Relaxed structures: NbWGe2Si2

The outermost plane of Ge on both faces of a (100) film of NbWGe2Si2 was replaced by V, Hf or Pt. The film has 18 atoms in its cell. They relaxed, at the in-plane lattice that an earlier step gave it.

A (100) film of NbWGe2Si2, about 12 Å thick (on the ordered crystal's own axes), relaxed in PBEsol (VASP):
18
Lattice="3.2812 0 0 0 6.5803 0 0 0 23.8421" pbc="T T F"
Ge 0 3.471 6.477
Si 0 6.466 6.736
Nb 1.641 1.693 7.766
W 1.641 4.931 7.966
Ge 0 0.01 9.233
Si 0 3.338 9.174
Ge 1.641 1.734 10.564
Si 1.641 4.901 10.593
Nb 0 0.042 11.921
W 0 3.332 11.921
Si 1.641 1.763 13.249
Ge 1.641 4.93 13.279
Ge 0 0.074 14.609
Si 0 3.326 14.669
W 1.641 1.732 15.876
Nb 1.641 4.971 16.076
Si 0 0.198 17.106
Ge 0 3.193 17.365

A (100) film of NbWGe2Si2, about 12 Å thick (on the ordered crystal's own axes), relaxed in rev-vdW-DF2 (CP2K):
18
Lattice="3.2812 0 0 0 6.5803 0 0 0 23.8421" pbc="T T F"
Ge 0 3.541 6.191
Si 0 6.437 6.622
Nb 1.641 1.707 7.671
W 1.641 4.928 7.921
Si 0 3.333 9.076
Ge 0 0.008 9.171
Ge 1.641 1.743 10.54
Si 1.641 4.88 10.565
Nb 0 0.042 11.921
W 0 3.332 11.921
Si 1.641 1.783 13.277
Ge 1.641 4.921 13.302
Ge 0 0.076 14.671
Si 0 3.33 14.766
W 1.641 1.736 15.921
Nb 1.641 4.957 16.171
Si 0 0.226 17.22
Ge 0 3.123 17.652

A (100) film of NbWGe2Si2, about 12 Å thick (on the ordered crystal's own axes), with V for the outermost Ge, relaxed in PBEsol (VASP):
18
Lattice="3.2812 0 0 0 6.5803 0 0 0 23.8937" pbc="T T F"
Si 0 6.344 6.536
V 0 3.603 6.651
Nb 1.641 1.689 7.777
W 1.641 4.909 7.99
Ge 0 0.042 9.205
Si 0 3.324 9.231
Ge 1.641 1.725 10.584
Si 1.641 4.916 10.626
Nb 0 0.042 11.947
W 0 3.332 11.947
Si 1.641 1.748 13.268
Ge 1.641 4.939 13.31
Ge 0 0.041 14.688
Si 0 3.34 14.663
W 1.641 1.755 15.903
Nb 1.641 4.974 16.116
V 0 3.061 17.243
Si 0 0.32 17.358

A (100) film of NbWGe2Si2, about 12 Å thick (on the ordered crystal's own axes), with V for the outermost Ge, relaxed in rev-vdW-DF2 (CP2K):
18
Lattice="3.2812 0 0 0 6.5803 0 0 0 23.8937" pbc="T T F"
Si 0 6.32 6.384
V 0 3.62 6.531
Nb 1.641 1.686 7.69
W 1.641 4.901 7.92
Ge 0 0.036 9.148
Si 0 3.325 9.162
Ge 1.641 1.728 10.563
Si 1.641 4.904 10.599
Nb 0 0.042 11.947
W 0 3.332 11.947
Si 1.641 1.76 13.295
Ge 1.641 4.936 13.331
Ge 0 0.048 14.746
Si 0 3.339 14.732
W 1.641 1.763 15.974
Nb 1.641 4.978 16.204
V 0 3.043 17.363
Si 0 0.344 17.51

A (100) film of NbWGe2Si2, about 12 Å thick (on the ordered crystal's own axes), with Hf for the outermost Ge, relaxed in PBEsol (VASP):
18
Lattice="3.2812 0 0 0 6.5803 0 0 0 23.8937" pbc="T T F"
Hf 0 3.509 6.35
Si 0 6.426 6.583
Nb 1.641 1.645 7.824
W 1.641 4.958 7.979
Ge 0 0.013 9.226
Si 0 3.338 9.177
Ge 1.641 1.742 10.583
Si 1.641 4.897 10.618
Nb 0 0.042 11.947
W 0 3.332 11.947
Si 1.641 1.767 13.276
Ge 1.641 4.922 13.311
Ge 0 0.071 14.668
Si 0 3.326 14.717
W 1.641 1.706 15.915
Nb 1.641 5.019 16.07
Si 0 0.238 17.311
Hf 0 3.155 17.544

A (100) film of NbWGe2Si2, about 12 Å thick (on the ordered crystal's own axes), with Hf for the outermost Ge, relaxed in rev-vdW-DF2 (CP2K):
18
Lattice="3.2812 0 0 0 6.5803 0 0 0 23.8937" pbc="T T F"
Hf 0 3.521 6.235
Si 0 6.411 6.439
Nb 1.641 1.64 7.74
W 1.641 4.955 7.908
Si 0 3.341 9.1
Ge 0 0.005 9.169
Ge 1.641 1.748 10.558
Si 1.641 4.886 10.592
Nb 0 0.042 11.947
W 0 3.332 11.947
Si 1.641 1.778 13.301
Ge 1.641 4.916 13.335
Ge 0 0.079 14.725
Si 0 3.323 14.794
W 1.641 1.709 15.986
Nb 1.641 5.024 16.153
Si 0 0.252 17.455
Hf 0 3.142 17.658

A (100) film of NbWGe2Si2, about 12 Å thick (on the ordered crystal's own axes), with Pt for the outermost Ge, relaxed in PBEsol (VASP):
18
Lattice="3.2812 0 0 0 6.5803 0 0 0 23.8937" pbc="T T F"
Pt 0 3.559 6.422
Si 0 6.391 6.658
Nb 1.641 1.711 7.763
W 1.641 4.919 8.01
Ge 0 0.022 9.229
Si 0 3.339 9.234
Ge 1.641 1.727 10.582
Si 1.641 4.908 10.618
Nb 0 0.042 11.947
W 0 3.332 11.947
Si 1.641 1.756 13.276
Ge 1.641 4.936 13.312
Ge 0 0.062 14.665
Si 0 3.325 14.659
W 1.641 1.745 15.883
Nb 1.641 4.953 16.13
Si 0 0.273 17.236
Pt 0 3.105 17.472

A (100) film of NbWGe2Si2, about 12 Å thick (on the ordered crystal's own axes), with Pt for the outermost Ge, relaxed in rev-vdW-DF2 (CP2K):
18
Lattice="3.2812 0 0 0 6.5803 0 0 0 23.8937" pbc="T T F"
Pt 0 3.61 6.285
Si 0 6.367 6.512
Nb 1.641 1.739 7.662
W 1.641 4.9 7.953
Ge 0 0.023 9.156
Si 0 3.341 9.192
Ge 1.641 1.726 10.564
Si 1.641 4.902 10.596
Nb 0 0.042 11.947
W 0 3.332 11.947
Si 1.641 1.762 13.298
Ge 1.641 4.938 13.329
Ge 0 0.061 14.738
Si 0 3.323 14.702
W 1.641 1.764 15.94
Nb 1.641 4.925 16.231
Si 0 0.297 17.381
Pt 0 3.054 17.609
